Relaxed structures from a DFT study of Nb on Al's site in Al2O3 (R-3c)

They can include metastable forms, forms that only their symmetry keeps from distorting, and reference structures, such as a clean host or a free molecule. Many lattices were held, and may come from another functional.

A supercell with the defect (31 Al, 1 Nb and 48 O atoms, charge +2), relaxed in r2SCAN:
80
Lattice="-4.7539 -8.2341 0 -9.5079 0 0 -4.7539 -2.7447 -8.6536" pbc="T T T"
Al -9.544 -8.166 -8.464
Al -7.172 -4.182 -8.464
Al -11.807 -4.12 -8.465
Al -14.262 -8.234 -8.413
O -13.346 -9.605 -7.568
O -8.583 -9.528 -7.582
O -11.162 -8.368 -7.561
O -15.908 -8.339 -7.569
O -13.532 -6.753 -7.569
O -8.785 -6.744 -7.582
O -10.957 -5.489 -7.582
O -6.186 -5.481 -7.562
O -13.465 -4.272 -7.581
O -8.782 -4.233 -7.581
O -6.474 -2.665 -7.582
O -11.175 -2.615 -7.562
Nb -4.754 -2.746 -6.798
Al -7.151 -6.854 -6.732
Al -11.869 -6.848 -6.732
Al -9.504 -2.765 -6.732
Al -16.536 -9.553 -6.217
Al -11.981 -9.544 -6.217
Al -14.267 -5.605 -6.216
Al -9.508 -5.489 -6.247
O -14.95 -9.719 -5.391
O -10.284 -9.713 -5.379
O -12.634 -8.089 -5.392
O -7.87 -8.134 -5.415
O -15.202 -6.897 -5.391
O -10.433 -6.862 -5.413
O -12.616 -5.588 -5.414
O -7.856 -5.606 -5.414
O -5.463 -4.051 -5.381
O -10.235 -4.002 -5.414
O -12.777 -2.705 -5.381
O -8.038 -2.749 -5.414
Al -14.262 -8.234 -4.528
Al -9.506 -8.203 -4.547
Al -11.859 -4.135 -4.547
Al -7.159 -4.131 -4.547
Al -11.887 -6.859 -4.077
Al -7.132 -6.865 -4.077
Al -9.505 -2.744 -4.077
Al -4.754 -2.744 -3.978
O -10.964 -8.231 -3.243
O -6.209 -8.236 -3.234
O -13.535 -6.972 -3.234
O -8.776 -6.972 -3.245
O -11.158 -5.38 -3.245
O -6.406 -5.378 -3.243
O -8.589 -4.114 -3.246
O -3.828 -4.122 -3.245
O -11.153 -2.857 -3.242
O -6.409 -2.858 -3.243
O -8.779 -1.258 -3.234
O -4.023 -1.253 -3.244
Al -9.508 -5.489 -2.413
Al -4.757 -5.498 -2.417
Al -7.137 -1.365 -2.417
Al -2.367 -1.371 -2.417
Al -14.262 -8.234 -1.918
Al -9.5 -8.23 -1.926
Al -11.886 -4.126 -1.925
Al -7.138 -4.112 -1.925
O -7.853 -8.354 -1.082
O -12.615 -8.335 -1.054
O -10.216 -6.752 -1.085
O -5.491 -6.759 -1.054
O -12.814 -5.491 -1.082
O -8.061 -5.472 -1.084
O -10.246 -4.246 -1.084
O -5.488 -4.221 -1.093
O -7.856 -2.626 -1.083
O -3.109 -2.644 -1.093
O -10.417 -1.375 -1.053
O -5.664 -1.371 -1.093
Al -11.842 -6.839 -0.281
Al -7.172 -6.837 -0.281
Al -9.509 -2.794 -0.281
Al -4.754 -2.745 -0.244

A supercell with the defect (63 Al, 1 Nb and 96 O atoms, charge +2), relaxed in r2SCAN:
160
Lattice="9.5079 -5.4894 -4.3268 0 10.9788 -4.3268 9.5079 5.4894 4.3268" pbc="T T T"
Nb 9.508 5.489 -6.794
Al 9.505 2.63 -6.224
Al 7.033 6.922 -6.224
Al 11.986 6.916 -6.224
O 11.152 0.118 -5.412
O 8.572 1.345 -5.397
O 6.41 2.636 -5.411
O 11.151 2.645 -5.416
O 8.798 4.185 -5.381
O 13.528 4.233 -5.412
O 6.223 5.488 -5.416
O 10.992 5.527 -5.381
O 4.034 6.751 -5.412
O 8.733 6.756 -5.381
O 13.565 6.751 -5.397
O 11.149 8.334 -5.416
O 6.386 8.372 -5.397
O 8.586 9.599 -5.412
O 13.337 9.599 -5.412
Al 9.513 0.004 -4.555
Al 4.755 8.228 -4.555
Al 14.256 8.236 -4.555
Al 7.099 4.104 -4.534
Al 11.912 4.096 -4.534
Al 9.513 8.268 -4.534
Al 9.469 -2.673 -4.143
Al 7.124 1.365 -4.078
Al 11.886 1.365 -4.084
Al 4.746 5.492 -4.084
Al 14.272 5.487 -4.078
Al 16.596 9.537 -4.143
Al 2.458 9.604 -4.143
Al 7.128 9.617 -4.078
Al 11.891 9.612 -4.084
Al 9.508 5.489 -3.967
O 10.431 -4.038 -3.255
O 10.232 -1.259 -3.251
O 3.302 8.237 -3.251
O 0.796 9.454 -3.255
O 14.991 9.49 -3.251
O 17.297 11.052 -3.255
O 7.853 -2.882 -3.235
O 5.485 -1.261 -3.247
O 8.054 -0.004 -3.244
O 12.805 -0.001 -3.248
O 5.481 1.263 -3.248
O 10.235 1.262 -3.248
O 14.989 1.26 -3.243
O 3.105 2.858 -3.243
O 7.858 2.855 -3.244
O 12.61 2.852 -3.245
O 5.673 4.122 -3.245
O 10.433 4.112 -3.24
O 15.182 4.115 -3.248
O 3.105 5.379 -3.248
O 7.853 5.377 -3.24
O 12.614 5.377 -3.244
O 5.484 6.973 -3.248
O 10.238 6.979 -3.24
O 14.993 6.977 -3.244
O 8.052 8.235 -3.244
O 12.805 8.233 -3.248
O 17.585 8.242 -3.235
O 5.477 9.496 -3.244
O 10.241 9.494 -3.245
O 3.085 11.108 -3.235
O 7.861 11.09 -3.248
O 12.614 11.09 -3.248
O 10.43 12.351 -3.243
Al 7.13 -1.355 -2.402
Al 11.881 -1.356 -2.408
Al 4.754 2.749 -2.408
Al 9.505 2.734 -2.393
Al 14.258 2.743 -2.408
Al 2.393 6.857 -2.408
Al 7.123 6.869 -2.393
Al 11.895 6.864 -2.393
Al 16.624 6.853 -2.402
Al 4.769 10.971 -2.402
Al 9.511 10.976 -2.408
Al 14.25 10.967 -2.408
Al 4.767 0.002 -1.937
Al 9.505 0.002 -1.916
Al 14.255 -0.002 -1.929
Al 2.379 4.123 -1.929
Al 7.129 4.115 -1.903
Al 11.887 4.116 -1.903
Al 16.63 4.127 -1.937
Al 4.757 8.236 -1.916
Al 9.507 8.236 -1.903
Al 14.262 8.231 -1.916
Al 7.127 12.338 -1.937
Al 11.889 12.346 -1.929
O 3.844 -1.369 -1.088
O 1.644 -0.098 -1.055
O 6.407 -0.107 -1.084
O 11.155 -0.117 -1.084
O 15.913 -0.119 -1.083
O 4.044 1.485 -1.09
O 8.781 1.483 -1.081
O 13.535 1.482 -1.081
O 18.279 1.473 -1.055
O 1.448 2.747 -1.083
O 6.213 2.747 -1.079
O 10.963 2.744 -1.079
O 15.708 2.76 -1.09
O 4.024 4.005 -1.081
O 8.782 4.007 -1.081
O 13.531 4.007 -1.079
O 18.279 4.013 -1.088
O 6.402 5.602 -1.079
O 11.155 5.602 -1.081
O 15.905 5.602 -1.084
O 3.829 6.866 -1.084
O 8.587 6.859 -1.081
O 13.341 6.863 -1.081
O 6.402 8.122 -1.081
O 11.158 8.122 -1.079
O 8.78 9.714 -1.079
O 13.54 9.719 -1.084
O 6.212 10.973 -1.084
O 10.964 10.981 -1.081
O 8.771 12.223 -1.09
O 6.4 13.824 -1.088
O 11.163 13.84 -1.083
O 8.601 15.093 -1.055
Al 2.425 1.4 -0.286
Al 16.591 1.4 -0.286
Al 9.508 13.668 -0.286
Al 7.134 1.372 -0.245
Al 11.883 1.37 -0.244
Al 4.753 5.492 -0.244
Al 9.508 5.489 -0.241
Al 14.26 5.492 -0.245
Al 7.13 9.604 -0.245
Al 11.888 9.606 -0.244
Al 9.51 2.742 0.243
Al 4.773 2.753 0.237
Al 14.245 2.756 0.237
Al 7.127 6.861 0.243
Al 11.886 6.865 0.243
Al 9.506 10.958 0.237
O 5.673 1.37 1.08
O 15.178 1.375 1.08
O 3.11 2.636 1.08
O 7.862 2.634 1.085
O 12.611 2.632 1.082
O 5.482 4.23 1.082
O 10.234 4.23 1.088
O 8.054 5.49 1.088
O 12.804 5.491 1.085
O 10.236 6.748 1.088
O 7.858 8.342 1.085
O 10.43 9.605 1.082
O 7.858 10.87 1.08
O 10.236 12.457 1.08
Al 7.129 4.117 1.898
Al 11.885 4.115 1.898
Al 9.509 8.235 1.898
Al 9.508 5.489 2.39

A supercell with the defect (31 Al, 1 Nb and 48 O atoms, charge +2), relaxed in HSE06:
80
Lattice="-4.7509 -8.2288 0 -9.5018 0 0 -4.7509 -2.7429 -8.6486" pbc="T T T"
Al -9.538 -8.162 -8.459
Al -7.166 -4.179 -8.459
Al -11.801 -4.116 -8.459
Al -14.253 -8.229 -8.407
O -13.335 -9.601 -7.565
O -8.585 -9.533 -7.576
O -11.156 -8.362 -7.558
O -15.9 -8.336 -7.565
O -13.524 -6.747 -7.565
O -8.78 -6.74 -7.578
O -10.95 -5.484 -7.578
O -6.183 -5.479 -7.558
O -13.462 -4.257 -7.575
O -8.775 -4.231 -7.577
O -6.457 -2.665 -7.576
O -11.167 -2.613 -7.558
Nb -4.751 -2.745 -6.785
Al -7.147 -6.851 -6.73
Al -11.861 -6.843 -6.73
Al -9.497 -2.764 -6.73
Al -16.525 -9.548 -6.213
Al -11.974 -9.537 -6.213
Al -14.259 -5.603 -6.212
Al -9.502 -5.486 -6.243
O -14.94 -9.713 -5.389
O -10.275 -9.71 -5.38
O -12.626 -8.084 -5.39
O -7.865 -8.129 -5.413
O -15.193 -6.893 -5.389
O -10.427 -6.858 -5.411
O -12.609 -5.584 -5.412
O -7.851 -5.603 -5.411
O -10.228 -3.999 -5.412
O -5.459 -4.046 -5.382
O -12.772 -2.705 -5.381
O -8.032 -2.747 -5.412
Al -14.253 -8.229 -4.526
Al -9.5 -8.198 -4.546
Al -11.852 -4.132 -4.546
Al -7.155 -4.129 -4.546
Al -11.88 -6.855 -4.075
Al -7.127 -6.86 -4.075
Al -9.499 -2.742 -4.075
Al -4.751 -2.742 -3.969
O -10.956 -8.226 -3.242
O -6.205 -8.231 -3.233
O -13.527 -6.968 -3.232
O -8.771 -6.968 -3.244
O -11.152 -5.376 -3.244
O -6.403 -5.374 -3.242
O -8.584 -4.112 -3.244
O -3.826 -4.12 -3.243
O -11.147 -2.856 -3.241
O -6.406 -2.856 -3.242
O -8.774 -1.257 -3.233
O -4.02 -1.252 -3.243
Al -9.502 -5.486 -2.413
Al -4.755 -5.495 -2.417
Al -7.132 -1.364 -2.417
Al -2.365 -1.371 -2.417
Al -14.253 -8.229 -1.916
Al -9.493 -8.225 -1.923
Al -11.879 -4.124 -1.923
Al -7.134 -4.109 -1.923
O -12.606 -8.33 -1.055
O -7.847 -8.349 -1.081
O -5.488 -6.754 -1.055
O -10.21 -6.748 -1.084
O -12.807 -5.488 -1.081
O -8.056 -5.469 -1.084
O -10.24 -4.245 -1.084
O -5.484 -4.219 -1.093
O -7.852 -2.624 -1.082
O -3.107 -2.642 -1.093
O -10.411 -1.376 -1.054
O -5.661 -1.371 -1.093
Al -11.835 -6.835 -0.283
Al -7.167 -6.832 -0.282
Al -9.504 -2.791 -0.283
Al -4.751 -2.744 -0.245

A supercell with the defect (31 Al, 1 Nb and 48 O atoms, charge +2), relaxed in PBEsol:
80
Lattice="-4.7727 -8.2666 0 -9.5455 0 0 -4.7727 -2.7555 -8.6721" pbc="T T T"
Al -9.583 -8.201 -8.479
Al -7.198 -4.198 -8.479
Al -11.855 -4.134 -8.479
Al -14.319 -8.267 -8.428
O -13.395 -9.644 -7.586
O -8.621 -9.574 -7.595
O -15.974 -8.375 -7.586
O -11.207 -8.402 -7.578
O -13.587 -6.776 -7.586
O -8.821 -6.77 -7.598
O -10.999 -5.509 -7.599
O -6.209 -5.504 -7.579
O -13.523 -4.282 -7.594
O -8.816 -4.252 -7.598
O -6.491 -2.674 -7.596
O -11.22 -2.623 -7.579
Al -11.917 -6.875 -6.751
Al -7.179 -6.883 -6.751
Al -9.541 -2.775 -6.751
Nb -4.773 -2.758 -6.805
Al -9.546 -5.511 -6.258
Al -16.605 -9.594 -6.228
Al -12.024 -9.583 -6.228
Al -14.325 -5.624 -6.227
O -15.007 -9.76 -5.405
O -10.322 -9.756 -5.391
O -7.902 -8.166 -5.429
O -12.683 -8.119 -5.406
O -15.265 -6.925 -5.405
O -10.476 -6.889 -5.425
O -12.665 -5.611 -5.427
O -7.886 -5.63 -5.426
O -5.484 -4.063 -5.394
O -10.275 -4.016 -5.427
O -8.07 -2.761 -5.428
O -12.832 -2.717 -5.393
Al -9.543 -8.236 -4.561
Al -11.906 -4.151 -4.56
Al -7.187 -4.148 -4.56
Al -14.318 -8.267 -4.542
Al -11.934 -6.886 -4.084
Al -7.16 -6.892 -4.084
Al -9.542 -2.755 -4.084
Al -4.773 -2.754 -3.983
O -11.004 -8.263 -3.251
O -8.811 -7.001 -3.252
O -11.204 -5.4 -3.252
O -6.434 -5.398 -3.251
O -8.622 -4.13 -3.252
O -3.842 -4.14 -3.253
O -6.437 -2.87 -3.251
O -4.038 -1.256 -3.252
O -6.231 -8.268 -3.242
O -13.59 -7.002 -3.241
O -11.198 -2.871 -3.25
O -8.815 -1.261 -3.242
Al -9.545 -5.511 -2.422
Al -4.778 -5.521 -2.426
Al -7.165 -1.369 -2.426
Al -2.375 -1.377 -2.425
Al -14.318 -8.266 -1.918
Al -9.537 -8.263 -1.927
Al -11.934 -4.143 -1.926
Al -7.167 -4.127 -1.926
O -12.663 -8.37 -1.057
O -7.881 -8.39 -1.084
O -10.255 -6.778 -1.087
O -5.513 -6.784 -1.058
O -12.869 -5.514 -1.084
O -8.096 -5.492 -1.087
O -10.287 -4.267 -1.087
O -5.509 -4.24 -1.097
O -3.121 -2.654 -1.097
O -7.887 -2.633 -1.084
O -10.46 -1.382 -1.056
O -5.688 -1.377 -1.097
Al -11.889 -6.867 -0.285
Al -7.2 -6.863 -0.285
Al -9.547 -2.805 -0.285
Al -4.773 -2.756 -0.249
